Relaxed structures: PbSnCO

In PbSnCO, every Pb atom was replaced by Sr or Ba. Each began in the structure of PbSnCO, and the atoms and the lattice relaxed within its symmetry.

BaSnCO (P3m1), held on the lattice of PbSnCO, relaxed in rev-vdW-DF2 (VASP):
{"group": "P3m1", "cell": {"a": 3.668, "c": 6.599}, "sites": [["Ba", "1a", 0, 0, 0.9949], ["C", "1a", 0, 0, 0.4273], ["O", "1b", "1/3", "2/3", 0.8254], ["Sn", "1b", "1/3", "2/3", 0.5023]]}
